Relaxed structures: NiSe2

In NiSe2, one Se atom in 16 was replaced by B, P or S. All runs used one cell of 24 atoms, in which the atoms and the lattice relaxed.

B substituting for Se in NiSe2 (Pa-3), 1 in 16, relaxed in PBEsol (VASP):
{"group": "R3", "cell": {"a": 8.146, "c": 20.124}, "sites": [["B", "3a", 0, 0, 0.1949], ["Ni", "3a", 0, 0, 0.4983], ["Ni", "3a", 0, 0, 0.9989], ["Ni", "9b", 0.0028, 0.5018, 0.0004], ["Ni", "9b", 0.1828, 0.3676, 0.8353], ["Se", "3a", 0, 0, 0.3014], ["Se", "3a", 0, 0, 0.6903], ["Se", "3a", 0, 0, 0.8136], ["Se", "9b", 0.0007, 0.7472, 0.4377], ["Se", "9b", 0.0014, 0.7478, 0.9357], ["Se", "9b", 0.0022, 0.2469, 0.0634], ["Se", "9b", 0.0869, 0.4101, 0.2284]]}

P substituting for Se in NiSe2 (Pa-3), 1 in 16, relaxed in PBEsol (VASP):
{"group": "R3", "cell": {"a": 8.208, "c": 20.17}, "sites": [["Ni", "3a", 0, 0, 0.0002], ["Ni", "3a", 0, 0, 0.4992], ["Ni", "9b", 0.0004, 0.5005, 0.9998], ["Ni", "9b", 0.1731, 0.3473, 0.8344], ["P", "3a", 0, 0, 0.1895], ["Se", "3a", 0, 0, 0.3076], ["Se", "3a", 0, 0, 0.688], ["Se", "3a", 0, 0, 0.8143], ["Se", "9b", 0.0019, 0.7492, 0.4377], ["Se", "9b", 0.002, 0.7502, 0.9373], ["Se", "9b", 0.0844, 0.4171, 0.7292], ["Se", "9b", 0.0859, 0.4148, 0.2286]]}

S substituting for Se in NiSe2 (Pa-3), 1 in 16, relaxed in PBEsol (VASP):
{"group": "R3", "cell": {"a": 8.21, "c": 20.179}, "sites": [["Ni", "3a", 0, 0, 0.4996], ["Ni", "3a", 0, 0, 0], ["Ni", "9b", 0.0008, 0.5003, 0.9996], ["Ni", "9b", 0.1724, 0.3448, 0.834], ["S", "3a", 0, 0, 0.1889], ["Se", "3a", 0, 0, 0.3097], ["Se", "3a", 0, 0, 0.6873], ["Se", "3a", 0, 0, 0.8153], ["Se", "9b", 0.0022, 0.7509, 0.9374], ["Se", "9b", 0.0025, 0.7508, 0.4376], ["Se", "9b", 0.085, 0.4165, 0.7291], ["Se", "9b", 0.0854, 0.4155, 0.2287]]}
